Computed properties of Mo2Cr3Fe (R-3m)

This crystal was modelled from Nb2Cr3Fe (R-3m) by replacing Nb by Mo.

VASP relaxed the cell in PBEsol, with PBE PAW potentials (Cr_pv, Fe, Mo_sv), a 500 eV cutoff, Gaussian smearing of 0.1 eV. A copy was also relaxed with the machine-learned potential MACE-MPA-0 and r2SCAN (VASP).

Computing times, on virtual CPUs of a shared AMD EPYC server
Method | k-points | One run
PBEsol (VASP) | 10×10×10 | not given
r2SCAN (VASP) | 10×10×10 | not given
MACE-MPA-0 | n/a | under 1 s on 1 CPU
PBEsol+DMFT (w2dynamics) | 12×12×12 | 20 min on 8 CPUs
One run is the wall time to compute the 6-atom cell from scratch, at fixed geometry with those k-points, plus any analysis of its bands, orbitals and charges, which differs between methods. DMFT's k-points and times are for primitive cells, which can have fewer atoms, and one run covers its bands and all the iterations of its loop.

The properties listed below are for a state with no moment on Cr or Fe. The density of states is a broadened average over interpolated bands, and can be 20% or more from the value at the Fermi level itself. A review of the runs doubts the volume per atom, density of states and formation energy from r2SCAN (VASP), as a missing or small moment may come from starting with too little spin, or none.

The crystal is trigonal (R-3m). Its primitive cell in POSCAR format:
Mo2Cr3Fe
1.0
2.3341 1.3476 3.941
-2.3341 1.3476 3.941
0 -2.6952 3.941
Cr Fe Mo
3 1 2
Direct
0 0 0.5
0.5 0 0
0 0.5 0
0 0 0
0.3759 0.3759 0.3759
0.6241 0.6241 0.6241

At 0 K, MACE-MPA-0 finds a vibration that is very soft or unstable. In PBEsol it is unstable against its elements.

Property | PBEsol | MACE-MPA-0 | r2SCAN
Formation energy (eV/atom) | 0.045 | 0.083 | 0.314
Volume per atom (Å³) | 12.40 | 12.98 | 12.55
Bulk modulus (GPa) | n/a | 171 | n/a
Density of states at E_F (states/eV per atom) | 1.46 | n/a | 1.34

It has no band gap in PBEsol, and the states at the Fermi level are mainly Cr d, Mo d and Fe d. Dynamical mean-field theory (PBEsol+DMFT in w2dynamics; U = 4.5 eV and J = 0.7 eV on Cr d; U = 6.6 eV and J = 0.82 eV on Fe d; U = 3.2 eV and J = 0.53 eV on Mo d) describes the paramagnet at 600 K. Such results depend on U and J. The paramagnet is a Fermi liquid. It has a mass enhancement of 1.3 and no large unscreened d moment.